FeCo3B4 (Pmm2)

FeCo3B4 was derived from FeNi3B4 (Pmm2; itself made from NiB by substitution) by replacing Ni by Co.

VASP relaxed the cell in PBEsol, with PBE PAW potentials (B, Fe, Co), a 520 eV cutoff, Gaussian smearing of 0.1 eV. That geometry also served for r2SCAN (GPAW). A copy was also relaxed with the machine-learned potential MACE-MPA-0.

Computing times, on virtual CPUs of a shared Intel Xeon server
Method | k-points | One run
PBEsol (VASP) | 12×12×5 | not given
TM (VASP) | 12×12×5 | not given
r2SCAN (GPAW) | 12×12×5 | 14 min on 8 CPUs
MACE-MPA-0 | n/a | under 1 s on 1 CPU
PBEsol+DMFT (w2dynamics) | 14×14×6 | not given
One run is the wall time to compute the 8-atom cell from scratch, at fixed geometry with those k-points, plus any analysis of its bands, orbitals and charges, which differs between methods. DMFT's k-points and times are for primitive cells, which can have fewer atoms, and one run covers its bands and all the iterations of its loop.

The anisotropy is the energy with the spins across an axis, as a mean over such directions, less that with them along it. Here that axis is the orthorhombic axis of 7.19 Å. It is the spin-orbit part alone, with no dipolar or shape energy, for a perfectly ordered crystal at 0 K, from the magnetic force theorem on a finer k-mesh than the one listed (in the first method, 23×21×9). In tests on 17 metals, PBEsol gave the measured sign for 16, but came within a factor of two for only 10. Bulk FeCo3B4 was computed with parallel spins. At its relaxed geometry under PBEsol, the lower of two antiparallel starts ends within 15 meV per magnetic atom, so the true order is left open.

The crystal is orthorhombic (Pmm2). Its primitive cell in extended XYZ format, in Å:
8
Lattice="2.8019 0 0 0 3.0199 0 0 0 7.1913" pbc="T T T"
B 1.401 0 6.657
B 1.401 1.51 0.524
B 0 0 3.066
B 0 1.51 4.128
Fe 0 0 1.001
Co 1.401 0 4.595
Co 1.401 1.51 2.614
Co 0 1.51 6.182

Method | Formation energy (eV/atom) | Spin moment per atom (μB) | Volume per atom (Å³) | Magnetocrystalline anisotropy (positive for an easy axis), in meV/atom
PBEsol | −0.458 | 0.07 | 7.61 | 0.002
MACE-MPA-0 | −0.343 | n/a | 7.84 | n/a
r2SCAN | n/a | 0.04 | n/a | n/a

It has no band gap in PBEsol, and the states at the Fermi level are mainly Co d and Fe d. Dynamical mean-field theory (PBEsol+DMFT in w2dynamics; U = 7.3 eV and J = 0.88 eV on Co d; U = 6.6 eV and J = 0.82 eV on Fe d) describes the paramagnet at 600 K. Such results depend on U and J. The paramagnet is a Fermi liquid. It has a mass enhancement of 1.6 and no large unscreened d moment.

At 0 K, MACE-MPA-0 finds no imaginary vibration in a supercell of 32 atoms.